Relaxed structures from a DFT study of Se on P's site in InP (F-43m)

They can include metastable forms, forms that only their symmetry keeps from distorting, and reference structures, such as a clean host or a free molecule. Many lattices were held, and may come from another functional.

A supercell with the defect (32 In, 31 P and 1 Se atoms, charge +1), relaxed in r2SCAN:
64
Lattice="0 11.8937 0 -11.8937 0 0 0 0 11.8937" pbc="T T T"
In -2.99 2.973 0
In -0.002 5.962 0
In -8.921 8.903 0
In -5.932 11.892 0
Se -10.406 1.488 1.486
P -4.459 1.488 1.486
P -7.421 4.473 1.502
P -1.498 4.473 1.469
P -10.406 7.435 1.486
P -4.459 7.435 1.486
P -7.421 10.396 1.469
P -1.497 10.397 1.501
In -5.932 2.973 2.975
In -8.921 5.962 2.975
In -2.982 5.954 2.98
In -5.94 8.912 2.98
In -0.002 8.904 2.975
In -2.99 11.892 2.975
In -0.094 3.066 3.068
In -8.828 11.799 3.067
P -7.421 1.503 4.471
P -1.497 1.472 4.471
P -10.39 4.473 4.471
P -4.458 4.463 4.461
P -7.431 7.435 4.461
P -1.488 7.434 4.461
P -10.422 10.397 4.471
P -4.46 10.406 4.461
In -8.921 2.973 5.963
In -2.982 2.978 5.956
In -5.946 5.948 5.95
In -0.006 5.954 5.956
In -8.916 8.912 5.956
In -2.977 8.917 5.95
In -5.94 11.887 5.956
In -0.001 11.892 5.963
P -10.406 1.488 7.433
P -4.459 1.488 7.433
P -7.43 4.463 7.433
P -1.488 4.463 7.432
P -10.406 7.435 7.433
P -4.459 7.435 7.432
P -7.43 10.406 7.432
P -1.488 10.406 7.433
In -5.94 2.978 8.914
In -0.002 2.973 8.906
In -2.977 5.948 8.919
In -8.916 5.953 8.914
In -5.945 8.916 8.919
In -0.007 8.912 8.914
In -8.921 11.892 8.906
In -2.982 11.887 8.914
P -7.421 1.472 10.394
P -1.497 1.504 10.394
P -10.422 4.473 10.394
P -4.46 4.463 10.404
P -7.43 7.434 10.404
P -1.488 7.435 10.404
P -10.39 10.396 10.394
P -4.458 10.406 10.404
In -8.828 3.065 11.802
In -0.094 11.8 11.802
In -5.94 5.953 11.89
In -2.982 8.912 11.89

A supercell with the defect (108 In, 107 P and 1 Se atoms, charge +1), relaxed in r2SCAN:
216
Lattice="0 17.8406 0 -17.8406 0 0 0 0 17.8406" pbc="T T T"
In -11.871 0.002 0.002
In -2.996 2.971 0.002
In -17.838 5.97 0.002
In -5.95 5.95 -0.002
In -2.977 8.924 -0.002
In -11.89 11.891 -0.002
In -14.869 14.844 0.002
In -8.917 14.864 -0.002
Se -16.353 1.487 1.486
P -10.394 1.487 1.486
P -4.473 1.487 1.487
P -13.366 4.474 1.502
P -7.433 4.463 1.487
P -1.5 4.474 1.47
P -16.354 7.446 1.486
P -10.403 7.438 1.489
P -4.464 7.438 1.484
P -13.377 10.407 1.487
P -7.434 10.407 1.487
P -1.49 10.407 1.487
P -16.354 13.368 1.487
P -10.403 13.376 1.484
P -4.465 13.376 1.49
P -13.367 16.341 1.47
P -1.501 16.34 1.504
P -7.434 16.351 1.487
In -2.998 0.001 2.972
In -11.871 2.972 2.971
In -5.955 2.978 2.978
In -14.869 5.97 2.971
In -8.917 5.95 2.975
In -2.988 5.961 2.979
In -11.89 8.923 2.974
In -5.95 8.923 2.976
In -0.005 8.927 2.978
In -14.863 11.886 2.978
In -8.918 11.891 2.976
In -2.977 11.89 2.975
In 0.001 14.843 2.972
In -11.88 14.853 2.979
In -5.951 14.863 2.975
In -8.913 17.836 2.978
In -0.097 3.07 3.071
In -14.771 17.743 3.071
P -13.367 1.503 4.474
P -7.434 1.487 4.463
P -1.501 1.47 4.474
P -16.338 4.474 4.474
P -10.404 4.463 4.462
P -4.462 4.461 4.461
P -13.378 7.437 4.462
P -7.433 7.435 4.462
P -1.488 7.435 4.461
P -16.354 10.407 4.463
P -10.406 10.407 4.462
P -4.462 10.406 4.462
P -13.38 13.379 4.461
P -7.434 13.379 4.462
P -1.49 13.377 4.463
P -16.371 16.34 4.474
P -10.406 16.353 4.461
P -4.464 16.351 4.463
In -11.892 5.949 5.949
In -8.919 8.921 5.949
In -5.948 11.893 5.95
In -2.976 14.865 5.949
In -5.951 -0.002 5.951
In 0.001 0.001 5.971
In -14.869 2.971 5.97
In -8.917 2.975 5.95
In -2.988 2.979 5.961
In -5.949 5.95 5.95
In -0.006 5.961 5.961
In -14.866 8.924 5.95
In -2.977 8.922 5.951
In -11.89 11.892 5.95
In -0.002 11.89 5.951
In -14.861 14.853 5.961
In -8.919 14.863 5.951
In -11.88 17.835 5.961
P -16.354 1.487 7.446
P -10.403 1.49 7.438
P -4.465 1.484 7.438
P -13.378 4.463 7.436
P -7.433 4.462 7.435
P -1.488 4.461 7.435
P -16.351 7.438 7.438
P -10.406 7.434 7.434
P -4.461 7.435 7.435
P -13.379 10.407 7.435
P -7.434 10.407 7.435
P -1.489 10.406 7.435
P -16.357 13.376 7.438
P -10.406 13.379 7.435
P -4.461 13.38 7.434
P -13.38 16.353 7.435
P -7.434 16.352 7.435
P -1.49 16.351 7.437
In -2.977 -0.002 8.924
In -11.89 2.975 8.923
In -5.95 2.976 8.923
In -0.005 2.978 8.928
In -8.919 5.95 8.921
In -14.865 5.95 8.924
In -2.977 5.95 8.922
In -11.891 8.921 8.921
In -5.948 8.921 8.922
In -0.002 8.923 8.923
In -14.865 11.891 8.923
In -8.919 11.892 8.922
In -2.976 11.893 8.921
In -11.89 14.864 8.922
In -5.948 14.864 8.921
In -0.002 14.863 8.924
In -14.863 17.836 8.928
In -8.918 17.838 8.923
P -13.377 1.487 10.407
P -7.434 1.487 10.407
P -1.49 1.487 10.407
P -16.354 4.463 10.407
P -10.405 4.462 10.407
P -4.461 4.462 10.407
P -13.378 7.435 10.407
P -7.433 7.435 10.407
P -1.488 7.435 10.407
P -16.354 10.407 10.407
P -10.406 10.407 10.407
P -4.461 10.407 10.407
P -13.379 13.379 10.407
P -7.434 13.379 10.407
P -1.489 13.379 10.408
P -16.354 16.351 10.407
P -10.406 16.352 10.407
P -4.462 16.352 10.408
In -11.89 -0.001 11.891
In -14.862 2.978 11.886
In -8.917 2.976 11.891
In -2.977 2.975 11.89
In -5.947 5.95 11.893
In -11.89 5.951 11.891
In -0.001 5.95 11.89
In -14.864 8.923 11.891
In -8.919 8.922 11.892
In -2.976 8.921 11.893
In -11.891 11.893 11.893
In -5.948 11.892 11.893
In -0.002 11.891 11.891
In -14.866 14.864 11.89
In -8.919 14.865 11.893
In -2.977 14.863 11.892
In -5.95 17.838 11.891
In -0.005 17.836 11.887
P -16.354 1.487 13.368
P -10.403 1.485 13.376
P -4.464 1.49 13.376
P -13.379 4.462 13.378
P -7.433 4.462 13.379
P -1.489 4.463 13.377
P -16.356 7.438 13.376
P -10.405 7.435 13.379
P -4.46 7.434 13.38
P -13.378 10.407 13.379
P -7.434 10.407 13.379
P -1.488 10.407 13.379
P -16.351 13.376 13.376
P -10.407 13.38 13.38
P -4.461 13.379 13.38
P -13.378 16.352 13.377
P -7.433 16.352 13.379
P -1.488 16.353 13.379
In -14.869 0.002 14.844
In -17.838 2.972 14.844
In -8.917 -0.001 14.864
In -11.879 2.98 14.853
In -5.95 2.975 14.864
In -2.975 5.949 14.865
In -14.86 5.961 14.853
In -8.918 5.951 14.863
In -11.89 8.923 14.863
In -5.947 8.921 14.864
In -0.001 8.923 14.864
In -14.865 11.891 14.864
In -8.919 11.893 14.864
In -2.977 11.892 14.864
In -11.892 14.865 14.865
In -5.949 14.864 14.864
In -0.006 14.853 14.853
In -2.988 17.835 14.853
P -13.366 1.471 16.34
P -1.5 1.503 16.34
P -16.369 4.474 16.34
P -16.338 16.341 16.34
P -7.433 1.487 16.351
P -10.405 4.461 16.353
P -4.463 4.463 16.351
P -13.379 7.436 16.353
P -7.433 7.435 16.352
P -1.489 7.437 16.351
P -16.354 10.407 16.351
P -10.405 10.407 16.352
P -4.461 10.407 16.352
P -13.378 13.378 16.351
P -7.433 13.379 16.352
P -1.488 13.379 16.353
P -10.404 16.352 16.351
P -4.462 16.353 16.353
In -14.771 3.07 17.744
In -0.097 17.743 17.744
In -8.913 2.978 17.836
In -11.879 5.961 17.834
In -14.862 8.928 17.836
In -8.917 8.923 17.838
In -5.95 11.891 17.838
In -0.005 11.886 17.836
In -2.988 14.853 17.835
In -5.955 17.836 17.836

A supercell with the defect (32 In, 31 P and 1 Se atoms, charge +1), relaxed in HSE06 with r2SCAN's correction to the forces for the k-mesh:
64
Lattice="0 11.8446 0 -11.8446 0 0 0 0 11.8446" pbc="T T T"
In -2.977 2.96 0.001
In -0.001 5.936 0
In -8.884 8.867 0.001
In -5.909 11.843 0
Se -10.363 1.481 1.48
P -4.442 1.481 1.48
P -7.391 4.454 1.495
P -1.491 4.454 1.464
P -10.363 7.403 1.48
P -4.441 7.404 1.48
P -7.391 10.353 1.464
P -1.491 10.354 1.495
In -2.977 -0.001 2.962
In -5.909 2.961 2.963
In -8.884 5.936 2.963
In -2.97 5.929 2.967
In -5.915 8.875 2.968
In -0.001 8.868 2.962
In -0.094 3.053 3.055
In -8.791 11.75 3.055
P -4.44 4.444 4.442
P -7.4 7.404 4.443
P -1.481 7.403 4.442
P -4.441 10.364 4.442
P -7.391 1.496 4.452
P -1.491 1.466 4.452
P -10.348 4.454 4.452
P -10.378 10.353 4.452
In -0.001 -0.001 5.938
In -8.884 2.96 5.938
In -2.969 2.966 5.931
In -5.921 5.924 5.925
In -0.006 5.929 5.931
In -8.879 8.875 5.931
In -2.964 8.881 5.925
In -5.915 11.838 5.931
P -10.363 1.481 7.403
P -4.441 1.482 7.402
P -7.4 4.444 7.402
P -1.481 4.445 7.402
P -10.363 7.404 7.402
P -4.441 7.404 7.402
P -7.4 10.363 7.402
P -1.481 10.364 7.402
In -5.915 2.966 8.876
In -0.001 2.961 8.87
In -8.879 5.929 8.876
In -2.964 5.924 8.882
In -5.921 8.88 8.882
In -0.006 8.875 8.877
In -8.884 11.843 8.87
In -2.97 11.838 8.877
P -7.391 1.466 10.352
P -1.491 1.497 10.352
P -4.441 4.445 10.361
P -10.378 4.454 10.352
P -7.4 7.403 10.361
P -1.482 7.404 10.361
P -10.348 10.353 10.352
P -4.44 10.363 10.361
In -8.791 3.053 11.752
In -5.915 5.929 11.84
In -2.97 8.875 11.84
In -0.094 11.751 11.753

A supercell with the defect (32 In, 31 P and 1 Se atoms, charge +1), relaxed in PBEsol with r2SCAN's correction to the forces for the k-mesh:
64
Lattice="0 11.8636 0 -11.8636 0 0 0 0 11.8636" pbc="T T T"
In -5.918 -0.001 0
In -2.981 2.965 0
In -0.001 5.946 0
In -8.898 8.882 0
Se -10.379 1.484 1.482
P -4.448 1.484 1.482
P -7.401 4.463 1.498
P -1.494 4.463 1.465
P -10.38 7.416 1.482
P -4.448 7.415 1.483
P -7.401 10.369 1.465
P -1.495 10.369 1.5
In -5.918 2.966 2.967
In -8.898 5.946 2.967
In -2.974 5.938 2.973
In -5.926 8.889 2.973
In -0.002 8.882 2.968
In -2.982 11.862 2.968
In -0.093 3.057 3.059
In -8.807 11.77 3.059
P -4.447 4.452 4.45
P -7.401 1.5 4.46
P -1.495 1.467 4.461
P -10.363 4.463 4.46
P -7.412 7.417 4.45
P -1.485 7.415 4.45
P -10.397 10.369 4.461
P -4.449 10.379 4.45
In -8.898 2.965 5.947
In -2.974 2.971 5.94
In -5.931 5.933 5.934
In -0.007 5.938 5.94
In -8.894 8.889 5.941
In -2.97 8.894 5.936
In -5.925 11.856 5.94
In -0.002 11.862 5.949
P -10.379 1.484 7.413
P -4.448 1.483 7.414
P -7.411 4.452 7.413
P -1.484 4.452 7.413
P -10.38 7.415 7.414
P -4.448 7.415 7.414
P -7.412 10.379 7.413
P -1.485 10.379 7.414
In -8.898 -0.001 8.884
In -5.925 2.972 8.891
In 0 2.966 8.884
In -8.892 5.939 8.891
In -2.968 5.933 8.897
In -5.93 8.895 8.896
In -0.007 8.89 8.892
In -2.974 11.857 8.892
P -7.401 1.468 10.367
P -1.494 1.501 10.367
P -10.396 4.463 10.367
P -4.448 4.452 10.377
P -7.411 7.415 10.377
P -1.484 7.417 10.378
P -10.363 10.369 10.367
P -4.447 10.379 10.378
In -8.807 3.056 11.773
In -0.093 11.77 11.773
In -5.925 5.938 11.858
In -2.975 8.889 11.86
